NaMg2 (Cmcm)

NaMg2 was built from Na (P63/mmc) by replacing 66.7% of the Na by Mg in an ordered pattern.

Method
We optimised the atoms and lattice with plane-wave PBEsol in VASP, keeping the symmetry. For comparison we relaxed it with the machine-learned potential PET-OMAD-S.

Computing times, on virtual CPUs of a shared server
Method | k-points | One run
PBEsol (VASP) | 6×7×7 | 92 s on 1 CPU
r2SCAN (VASP) | 6×7×7 | 3.9 min on 2 CPUs
PET-OMAD-S | n/a | under 1 s on 1 CPU
One run is the wall time to compute the 6-atom cell from scratch, at fixed geometry with those k-points, plus any analysis of its bands, orbitals and charges, which differs between methods.

The density of states is a broadened average over interpolated bands, and can be 20% or more from the value at the Fermi level itself. PBEsol: This metal's shear constants change too much with the k-mesh or smearing to give.

Structure
data_NaMg2
_symmetry_space_group_name_H-M 'Cmcm'
_symmetry_Int_Tables_number 63
_cell_length_a 9.852
_cell_length_b 5.863
_cell_length_c 5.287
_cell_angle_alpha 90
_cell_angle_beta 90
_cell_angle_gamma 90
loop_
_atom_site_label
_atom_site_fract_x
_atom_site_fract_y
_atom_site_fract_z
Mg1 0.1741 0.3524 0.25
Na1 0 0.161 0.75

Properties
Formation energy (eV/atom): PBEsol gives 0.094, PET-OMAD-S gives 0.082
Volume per atom (Å³): PBEsol gives 25.45, PET-OMAD-S gives 25.40
Bulk modulus (GPa): PET-OMAD-S gives 22
Density of states within 0.4 eV of E_F (states/eV per atom): PBEsol gives 0.45

It has no band gap in PBEsol, and the states at the Fermi level are mainly Mg p and Mg s.

Stability
At 0 K, PET-OMAD-S finds no imaginary vibration in a supercell of 48 atoms. In PBEsol it is unstable against its elements.